Relaxed structures: Sr3SnO

In Sr3SnO, one Sr atom in 21 was replaced by K or Y. All runs used one cell of 35 atoms, in which the atoms and the lattice relaxed.

K substituting for Sr in Sr3SnO (Pm-3m), 1 in 21, relaxed in r2SCAN:
35
Lattice="5.1538 -5.153 -5.1521 -5.15 -0.0018 -10.2985 -0.0024 10.2977 -5.1463" pbc="T T T"
Sr 0.019 2.576 -18.058
Sn 0.001 0.036 -15.507
Sr -2.531 7.728 -15.48
Sr -2.54 2.57 -15.45
Sn 0.002 5.103 -15.39
K 0.003 -2.579 -12.875
Sr -2.557 -0.043 -12.871
Sr 2.522 -0.041 -12.876
O -2.584 2.56 -12.865
O 2.54 2.554 -12.872
Sr -2.575 5.146 -12.872
Sr 2.564 5.143 -12.872
O -2.567 7.733 -12.879
Sr -0.016 2.564 -12.838
Sr 2.529 -2.579 -10.331
Sr -2.62 2.565 -10.264
Sr 2.576 2.571 -10.299
Sn -0.006 5.153 -10.299
Sr -2.611 7.723 -10.294
Sn 0.003 0.048 -10.244
Sr 0.001 -2.559 -7.694
O 2.578 -2.578 -7.726
Sr -2.592 0.038 -7.726
Sr 2.589 -0.002 -7.725
O -2.433 2.581 -7.715
Sr 0.028 2.605 -7.709
O 2.613 2.588 -7.726
Sr 2.631 5.183 -7.722
Sr -0.029 7.69 -7.736
O 2.432 7.713 -7.73
Sn -0.004 10.247 -5.201
Sr 2.626 -2.577 -5.121
Sn 0.001 -0.002 -5.15
Sn 0.005 5.142 -5.147
Sr 0.001 2.555 -2.605

K substituting for Sr in Sr3SnO (Pm-3m), 1 in 21, relaxed in PBEsol:
35
Lattice="5.103 -5.0989 -5.0987 -5.0988 -0.0021 -10.1911 -0.0025 10.189 -5.0922" pbc="T T T"
Sr 0.019 2.549 -17.869
Sn 0.001 0.036 -15.346
Sr -2.516 2.543 -15.287
Sr -2.509 7.646 -15.317
Sn 0.003 5.048 -15.228
K 0.003 -2.552 -12.741
Sr -2.533 -0.042 -12.738
Sr 2.5 -0.04 -12.742
O -2.558 2.533 -12.73
Sr -0.015 2.535 -12.705
O 2.515 2.526 -12.739
Sr -2.55 5.092 -12.738
Sr 2.539 5.088 -12.738
O -2.541 7.65 -12.745
Sr 2.507 -2.552 -10.221
Sr -2.591 2.538 -10.158
Sr 2.551 2.543 -10.191
Sn -0.006 5.097 -10.191
Sr -2.583 7.641 -10.188
Sn 0.003 0.048 -10.136
Sr -0.03 7.609 -7.656
O 2.552 -2.551 -7.645
Sr 0.001 -2.533 -7.617
Sr -2.565 0.036 -7.645
Sr 2.563 -0.001 -7.644
O -2.407 2.553 -7.634
Sr 0.029 2.576 -7.628
O 2.587 2.56 -7.644
Sr 2.602 5.126 -7.641
O 2.407 7.632 -7.65
Sr 2.597 -2.55 -5.07
Sn 0.001 -0.002 -5.096
Sn 0.005 5.088 -5.094
Sn -0.004 10.137 -5.148
Sr 0.001 2.53 -2.575

K substituting for Sr in Sr3SnO (Pm-3m), 1 in 21, relaxed in HSE06:
35
Lattice="5.159 -5.1485 -5.1434 -5.1598 0.0017 -10.2892 -0.0014 10.2979 -5.1456" pbc="T T T"
Sr 0.014 2.588 -18.04
Sn -0.001 0.044 -15.492
Sr -2.543 7.732 -15.468
Sr -2.548 2.575 -15.435
Sn -0.002 5.109 -15.375
K -0.001 -2.573 -12.861
Sr -2.569 -0.038 -12.858
Sr 2.529 -0.036 -12.862
O -2.59 2.564 -12.854
O 2.54 2.559 -12.859
Sr 2.566 5.149 -12.862
Sr -2.581 5.15 -12.862
O -2.572 7.737 -12.87
Sr -0.017 2.564 -12.827
Sr 2.538 -2.573 -10.319
Sr -2.619 2.568 -10.256
Sr 2.578 2.575 -10.289
Sn -0.008 5.156 -10.291
Sr -2.614 7.726 -10.289
Sn 0.002 0.05 -10.237
Sr -0.002 -2.554 -7.69
O 2.579 -2.574 -7.716
Sr -2.591 0.041 -7.72
Sr 2.591 0.001 -7.716
O -2.427 2.584 -7.71
Sr 0.027 2.604 -7.703
O 2.617 2.591 -7.718
Sr 2.628 5.186 -7.716
Sr -0.029 7.695 -7.731
O 2.424 7.715 -7.725
Sn -0.004 10.249 -5.198
Sr 2.62 -2.574 -5.114
Sn 0 0.001 -5.144
Sn 0.005 5.144 -5.143
Sr 0.001 2.556 -2.599

Y substituting for Sr in Sr3SnO (Pm-3m), 1 in 21, relaxed in r2SCAN:
35
Lattice="5.1194 -5.1315 -5.1316 -5.1198 -0.0013 -10.2622 -0.0001 10.261 -5.1297" pbc="T T T"
Sr -0.003 2.54 -17.96
Sn 0.007 -5.097 -15.353
Sn -0.001 5.175 -15.443
Sr -2.523 7.693 -15.38
Sn 0 -0.048 -15.343
O -2.302 -2.564 -12.827
Y 0 -2.567 -12.828
Sr -2.518 0.015 -12.829
Sr 2.53 0.01 -12.825
O -2.551 2.571 -12.832
Sr 0.003 2.587 -12.826
O 2.583 2.575 -12.826
Sr -2.56 5.129 -12.827
Sr 2.567 5.138 -12.826
O -2.57 7.687 -12.822
Sr -0.002 7.696 -12.805
Sr 2.522 -2.567 -10.253
Sn -0.007 -0.037 -10.303
Sr -2.598 2.566 -10.274
Sr 2.56 2.564 -10.262
Sr -2.553 7.695 -10.259
Sn 0 5.128 -10.24
O 2.56 -2.566 -7.697
Sr -2.602 -0.017 -7.695
Sr 2.552 -0.01 -7.697
O -2.818 2.562 -7.697
Sr 0.004 2.562 -7.699
O 2.536 2.553 -7.697
Sr 2.59 5.118 -7.698
Sr -0.005 7.698 -7.693
Sn 0 5.132 -5.152
Sr 2.598 -2.566 -5.14
Sn 0 -0.001 -5.131
Sr 2.553 2.565 -5.133
Sr 0.002 2.564 -2.587

Y substituting for Sr in Sr3SnO (Pm-3m), 1 in 21, relaxed in PBEsol:
35
Lattice="5.0645 -5.0775 -5.0778 -5.0662 -0.0008 -10.1566 0.0001 10.1548 -5.0775" pbc="T T T"
Sr -0.005 2.514 -17.773
Sn -0.002 5.125 -15.286
Sn 0.004 -5.04 -15.19
Sn -0.001 -0.049 -15.182
Sr -2.499 7.614 -15.222
O -2.284 -2.537 -12.694
Y -0.001 -2.539 -12.695
Sr -2.494 0.015 -12.697
Sr 2.505 0.01 -12.693
O -2.524 2.545 -12.7
O 2.557 2.549 -12.694
Sr 0.003 2.562 -12.695
Sr -2.534 5.077 -12.695
Sr 2.54 5.086 -12.694
O -2.543 7.608 -12.691
Sr -0.002 7.616 -12.675
Sn -0.007 -0.039 -10.2
Sr -2.568 2.539 -10.168
Sr 2.532 2.538 -10.156
Sr -2.525 7.615 -10.153
Sr 2.497 -2.54 -10.148
Sn -0.001 5.076 -10.136
O 2.532 -2.539 -7.617
Sr -2.574 -0.016 -7.616
Sr 2.523 -0.009 -7.618
O -2.783 2.535 -7.619
Sr 0 2.534 -7.62
O 2.507 2.528 -7.617
Sr 2.559 5.066 -7.618
Sr -0.001 7.62 -7.613
Sr 2.567 -2.538 -5.086
Sn 0 0 -5.078
Sr 2.524 2.539 -5.081
Sn 0 5.079 -5.097
Sr 0.001 2.538 -2.559

Y substituting for Sr in Sr3SnO (Pm-3m), 1 in 21, relaxed in HSE06:
35
Lattice="5.1195 -5.1328 -5.1308 -5.119 -0.0011 -10.2601 0 10.2638 -5.129" pbc="T T T"
Sr -0.001 2.54 -17.959
Sn 0.009 -5.099 -15.35
Sn -0.001 5.177 -15.439
Sr -2.519 7.695 -15.377
Sn 0.002 -0.048 -15.341
O -2.283 -2.564 -12.825
Y 0 -2.568 -12.826
Sr -2.515 0.016 -12.827
Sr 2.526 0.009 -12.824
O -2.549 2.573 -12.829
Sr 0.002 2.589 -12.821
O 2.582 2.576 -12.823
Sr -2.559 5.131 -12.825
Sr 2.565 5.141 -12.825
O -2.57 7.689 -12.82
Sr -0.002 7.7 -12.802
Sr 2.52 -2.568 -10.251
Sn -0.008 -0.037 -10.301
Sr -2.599 2.567 -10.272
Sr 2.56 2.565 -10.26
Sr -2.557 7.696 -10.258
Sn 0 5.131 -10.235
O 2.56 -2.567 -7.696
Sr -2.603 -0.018 -7.694
Sr 2.555 -0.011 -7.695
O -2.836 2.562 -7.696
Sr 0.017 2.562 -7.697
O 2.538 2.553 -7.697
Sr 2.594 5.12 -7.696
Sr -0.016 7.701 -7.692
Sn 0.001 5.131 -5.154
Sr 2.6 -2.566 -5.14
Sn 0 -0.001 -5.13
Sr 2.557 2.567 -5.131
Sr 0.003 2.563 -2.588
